Crystal record: In3BiO7 (Cmcm)

This crystal was modelled from Y3BiO7 (Cmcm) by replacing Y by In.

We optimised the atoms and lattice with plane-wave r2SCAN in VASP, keeping the symmetry. We then ran the hybrid HSE06 (VASP) on the result. For comparison we relaxed it with PBEsol (VASP).

Computing times, on virtual CPUs of a shared Intel Xeon server
Method | k-points | One run
r2SCAN (VASP) | 5×5×4 | 2.9 min on 12 CPUs
PBEsol (VASP) | 5×5×4 | 2.2 min on 6 CPUs
LAK (VASP) | 5×5×4 | 6.6 min on 8 CPUs
mBEEF (VASP) | 5×5×4 | 3.1 min on 8 CPUs
HSE06 (VASP) | 3×3×2 | 30 min on 16 CPUs
One run is the wall time to compute the 22-atom cell from scratch, at fixed geometry with those k-points, plus any analysis of its bands, orbitals and charges, which differs between methods. Semilocal runs correct the energies, forces and stresses of HSE06 (VASP) for a coarse k-mesh, and a single run's time leaves them out.

A machine-learned potential finds that this structure, once disturbed, distorts and gains at least 6 meV per atom. Spin-orbit coupling is left out of the properties listed below, though the crystal holds Bi. The HSE06 k-mesh is coarse, which can put its gap about 0.05 eV off. The density of states is a broadened average over interpolated bands, and can be 20% or more from the value at the Fermi level itself.

Band gap (eV): r2SCAN gives 0.30, HSE06 gives 1.16, PBEsol gives 0.00
Formation energy (eV/atom): r2SCAN gives −1.477, PBEsol gives −1.343
Volume per atom (Å³): r2SCAN gives 12.83, PBEsol gives 12.83
Density of states within 0.4 eV of E_F (states/eV per atom): PBEsol gives 0.22

In r2SCAN the valence edge is mainly O p; the conduction edge is mainly In s and O s.

At 0 K, the machine-learned potential SevenNet-0 finds it unstable, with imaginary vibration at the zone centre (down to 45i cm⁻¹).

The crystal is orthorhombic (Cmcm). Its primitive cell in POSCAR format:
In3BiO7
1.0
3.6537 -5.1874 0
3.6537 5.1874 0
0 0 7.4468
O In Bi
14 6 2
Direct
0.8642 0.1358 0.75
0.1358 0.8642 0.25
0.5892 0.4108 0.75
0.4108 0.5892 0.25
0.1335 0.8665 0.75
0.8665 0.1335 0.25
0.8423 0.585 0.0304
0.1577 0.415 0.9696
0.1577 0.415 0.5304
0.8423 0.585 0.4696
0.585 0.8423 0.9696
0.415 0.1577 0.0304
0.415 0.1577 0.4696
0.585 0.8423 0.5304
0 0 0.5
0 0 0
0.9747 0.4986 0.75
0.0253 0.5014 0.25
0.4986 0.9747 0.25
0.5014 0.0253 0.75
0.5 0.5 0.5
0.5 0.5 0